Crystal record: Hf2CTa (Imm2)

Hf2CTa was built from Hf2CSi (Pm; itself made from TiSi by substitution) by replacing Si by Ta.

We optimised the atoms and lattice with plane-wave r2SCAN in VASP, keeping the symmetry. For comparison we relaxed it with PBEsol (VASP) and the machine-learned potential MACE-MPA-0.

Computing times, on virtual CPUs of a shared Intel Xeon server
Method | k-points | One run
r2SCAN (VASP) | 14×14×14 | not given
r2SCAN (GPAW) | 14×14×14 | 5.6 min on 8 CPUs
PBEsol (VASP) | 14×14×14 | not given
LAK (VASP) | 14×14×14 | not given
MACE-MPA-0 | n/a | under 1 s on 1 CPU
One run is the wall time to compute the 4-atom cell from scratch, at fixed geometry with those k-points, plus any analysis of its bands, orbitals and charges, which differs between methods.

A machine-learned potential finds that this structure, once disturbed, distorts and gains at least 289 meV per atom. The formation energy's elemental references include diamond-cubic C. The Fermi velocity is from interpolated bands, which at times puts it 10 to 20% too low. The density of states is a broadened average over interpolated bands, and can be 20% or more from the value at the Fermi level itself.

data_Hf2CTa
_symmetry_space_group_name_H-M 'Imm2'
_symmetry_Int_Tables_number 44
_cell_length_a 3.069
_cell_length_b 8.166
_cell_length_c 5.289
_cell_angle_alpha 90
_cell_angle_beta 90
_cell_angle_gamma 90
loop_
_atom_site_label
_atom_site_fract_x
_atom_site_fract_y
_atom_site_fract_z
C1 0 0.5 0.2836
Ta1 0 0 0.4951
Hf1 0 0.1802 0.0091

At 0 K, MACE-MPA-0 finds it unstable, with imaginary vibration at the zone centre (down to 109i cm⁻¹).

Property | Method and value
Formation energy (eV/atom) | r2SCAN gives −0.164, PBEsol gives −0.136, MACE-MPA-0 gives −0.148
Volume per atom (Å³) | r2SCAN gives 16.57, PBEsol gives 16.16, MACE-MPA-0 gives 16.54
Density of states at E_F (states/eV per atom) | r2SCAN gives 0.76, PBEsol gives 0.74
Mean Fermi velocity (10⁵ m/s) | r2SCAN gives 2.8, PBEsol gives 2.9

It has no band gap in r2SCAN, and the states at the Fermi level are mainly Hf d and Ta d.